Relaxed structures: PdCoO2

One point defect at a time was put into PdCoO2: O vacancy; Co vacancy; Pd vacancy. The perfect cell has 28 atoms. Its lattice was held, and the atoms relaxed.

A neutral O vacancy in PdCoO2 (R-3m), 28-atom cell, relaxed in PBE:
{"group": "R3", "cell": {"a": 7.573, "c": 17.845}, "sites": [["Co", "3a", 0, 0, 0.9282], ["Co", "9b", 0.0463, 0.2302, 0.5937], ["Co", "9b", 0.1442, 0.7149, 0.9287], ["O", "3a", 0, 0, 0.3174], ["O", "9b", 0.0471, 0.2386, 0.9821], ["O", "9b", 0.0496, 0.2389, 0.208], ["O", "9b", 0.1413, 0.7137, 0.541], ["O", "9b", 0.1462, 0.7139, 0.314], ["Pd", "3a", 0, 0, 0.4398], ["Pd", "9b", 0.0478, 0.2384, 0.0953], ["Pd", "9b", 0.1433, 0.7137, 0.4283]]}

A neutral O vacancy in PdCoO2 (R-3m), 28-atom cell, relaxed in r2SCAN:
{"group": "R3", "cell": {"a": 7.477, "c": 17.752}, "sites": [["Co", "3a", 0, 0, 0.3566], ["Co", "9b", 0.0466, 0.2319, 0.0221], ["Co", "9b", 0.1445, 0.7149, 0.3573], ["O", "3a", 0, 0, 0.7467], ["O", "9b", 0.0457, 0.2385, 0.4107], ["O", "9b", 0.0491, 0.2383, 0.6363], ["O", "9b", 0.1412, 0.7131, 0.9692], ["O", "9b", 0.1456, 0.7139, 0.7428], ["Pd", "3a", 0, 0, 0.87], ["Pd", "9b", 0.047, 0.2382, 0.5238], ["Pd", "9b", 0.1429, 0.7134, 0.8567]]}

A neutral Co vacancy in PdCoO2 (R-3m), 28-atom cell, spin-polarized, relaxed in PBE:
{"group": "R-3", "cell": {"a": 7.573, "c": 17.845}, "sites": [["Co", "18f", 0.0513, 0.2435, 0.6668], ["O", "6c", 0, 0, 0.3866], ["O", "18f", 0.0466, 0.2379, 0.2786], ["O", "18f", 0.0507, 0.2544, 0.0554], ["Pd", "3b", 0, 0, 0.5], ["Pd", "18f", 0.0474, 0.2454, 0.1652]]}

A neutral Co vacancy in PdCoO2 (R-3m), 28-atom cell, spin-polarized, relaxed in r2SCAN:
{"group": "R-3", "cell": {"a": 7.477, "c": 17.752}, "sites": [["Co", "18f", 0.051, 0.2433, 0.6668], ["O", "6c", 0, 0, 0.3869], ["O", "18f", 0.0465, 0.2375, 0.2787], ["O", "18f", 0.0507, 0.2544, 0.0556], ["Pd", "3b", 0, 0, 0.5], ["Pd", "18f", 0.0472, 0.2444, 0.1653]]}

A neutral Pd vacancy in PdCoO2 (R-3m), 28-atom cell, relaxed in PBE:
{"group": "R-3", "cell": {"a": 7.573, "c": 17.845}, "sites": [["Co", "3b", 0, 0, 0.5], ["Co", "18f", 0.0477, 0.2355, 0.1666], ["O", "6c", 0, 0, 0.1145], ["O", "18f", 0.0483, 0.239, 0.5537], ["O", "18f", 0.0488, 0.2398, 0.7791], ["Pd", "18f", 0.047, 0.2377, 0.6664]]}

A neutral Pd vacancy in PdCoO2 (R-3m), 28-atom cell, relaxed in r2SCAN:
{"group": "R-3", "cell": {"a": 7.477, "c": 17.752}, "sites": [["Co", "3b", 0, 0, 0.5], ["Co", "18f", 0.0474, 0.2354, 0.1664], ["O", "6c", 0, 0, 0.113], ["O", "18f", 0.0484, 0.2391, 0.779], ["O", "18f", 0.0484, 0.2388, 0.5541], ["Pd", "18f", 0.0477, 0.2379, 0.6665]]}
